Relaxed structures: Hf2CSn

One point defect at a time was put into Hf2CSn: C vacancy; Hf vacancy; Hf interstitial. The perfect cell has 28 atoms. Its lattice was held, and the atoms relaxed.

A neutral C vacancy in Hf2CSn (R-3m), 28-atom cell, relaxed in r2SCAN:
{"group": "R-3", "cell": {"a": 8.862, "c": 21.639}, "sites": [["C", "18f", 0.0455, 0.2357, 0.6665], ["Hf", "6c", 0, 0, 0.2779], ["Hf", "18f", 0.0441, 0.2377, 0.3884], ["Hf", "18f", 0.0483, 0.2411, 0.9442], ["Sn", "3b", 0, 0, 0.5], ["Sn", "18f", 0.0484, 0.2397, 0.1677]]}

A neutral C vacancy in Hf2CSn (R-3m), 28-atom cell, relaxed in PBEsol:
{"group": "R-3", "cell": {"a": 8.774, "c": 21.579}, "sites": [["C", "18f", 0.046, 0.8095, 0.1665], ["Hf", "6c", 0, 0, 0.2222], ["Hf", "18f", 0.0445, 0.8068, 0.8886], ["Hf", "18f", 0.0487, 0.807, 0.4439], ["Sn", "3a", 0, 0, 0], ["Sn", "18f", 0.0484, 0.8091, 0.6675]]}

A neutral Hf vacancy in Hf2CSn (R-3m), 28-atom cell, relaxed in r2SCAN:
{"group": "R3", "cell": {"a": 8.862, "c": 21.639}, "sites": [["C", "3a", 0, 0, 0.643], ["C", "9b", 0.044, 0.2384, 0.3087], ["C", "9b", 0.1322, 0.7161, 0.645], ["Hf", "3a", 0, 0, 0.3651], ["Hf", "9b", 0.0462, 0.2283, 0.0283], ["Hf", "9b", 0.053, 0.2413, 0.5873], ["Hf", "9b", 0.1383, 0.7121, 0.9212], ["Hf", "9b", 0.1519, 0.7218, 0.3671], ["Sn", "3a", 0, 0, 0.1418], ["Sn", "9b", 0.0547, 0.2461, 0.8104], ["Sn", "9b", 0.1402, 0.7151, 0.1419]]}

A neutral Hf vacancy in Hf2CSn (R-3m), 28-atom cell, relaxed in PBEsol:
{"group": "R3", "cell": {"a": 8.774, "c": 21.579}, "sites": [["C", "3a", 0, 0, 0.3571], ["C", "9b", 0.0491, 0.7999, 0.0219], ["C", "9b", 0.1392, 0.4282, 0.3579], ["Hf", "3a", 0, 0, 0.6349], ["Hf", "9b", 0.0459, 0.8054, 0.7457], ["Hf", "9b", 0.0549, 0.8181, 0.2997], ["Hf", "9b", 0.1449, 0.4254, 0.0795], ["Hf", "9b", 0.1504, 0.4376, 0.638], ["Sn", "3a", 0, 0, 0.8581], ["Sn", "9b", 0.0493, 0.8077, 0.5248], ["Sn", "9b", 0.144, 0.4238, 0.856]]}

A neutral Hf interstitial in Hf2CSn (R-3m), 28-atom cell, relaxed in r2SCAN:
29
Lattice="1.6748 8.7025 0 6.6992 -5.8017 0 -1.6748 4.8347 -7.2129" pbc="T T T"
Sn 3.476 9.69 -6.871
Hf 0.096 5.873 -4.921
Hf 6.761 5.933 -4.859
Hf 3.497 0.075 -4.816
Hf 1.81 2.959 -4.83
Hf 5.136 2.968 -4.789
Hf 3.44 5.756 -4.81
Hf 1.761 8.736 -4.85
C 0.082 3.944 -3.745
C 6.816 3.953 -3.678
C 1.784 6.797 -3.694
C 5.095 6.826 -3.659
C 1.77 1.014 -3.621
C 5.143 1.032 -3.635
C 3.461 3.908 -3.546
Hf 5.147 -0.894 -2.468
Hf 0.101 2.037 -2.505
Hf 3.414 1.953 -2.452
Hf 6.846 1.977 -2.491
Hf 1.696 4.858 -2.469
Hf 5.189 4.919 -2.453
Hf 3.426 7.809 -2.498
Sn 6.61 -5.43 -0.112
Hf 5.688 -2.532 -0.063
Sn 3.468 -0.287 -0.088
Sn 5.046 2.241 -0.114
Sn 1.85 2.989 -0.09
Sn 2.891 6.212 -0.147
Sn 6.801 0.012 -0.025

A neutral Hf interstitial in Hf2CSn (R-3m), 28-atom cell, relaxed in PBEsol:
29
Lattice="1.6581 8.6157 0 6.6324 -5.7438 0 -1.6581 4.7865 -7.1929" pbc="T T T"
Sn 3.505 9.609 -6.847
Hf 0.092 5.812 -4.905
Hf 3.463 0.051 -4.796
Hf 1.772 2.934 -4.815
Hf 5.085 2.943 -4.794
Hf 3.401 5.709 -4.802
Hf 6.691 5.86 -4.844
Hf 1.744 8.653 -4.846
C 0.075 3.904 -3.72
C 6.741 3.911 -3.662
C 1.754 6.734 -3.678
C 1.747 1.001 -3.625
C 5.089 1.017 -3.63
C 3.413 3.866 -3.556
C 5.045 6.747 -3.635
Hf 5.09 -0.891 -2.451
Hf 3.377 1.928 -2.464
Hf 0.098 2.008 -2.486
Hf 6.763 1.968 -2.481
Hf 1.681 4.816 -2.46
Hf 3.384 7.725 -2.487
Hf 5.113 4.855 -2.438
Sn 6.559 -5.393 -0.103
Hf 5.686 -2.482 -0.07
Sn 3.421 -0.29 -0.086
Sn 4.936 2.24 -0.119
Sn 1.868 2.953 -0.1
Sn 2.892 6.12 -0.14
Sn 6.734 0.068 -0.026
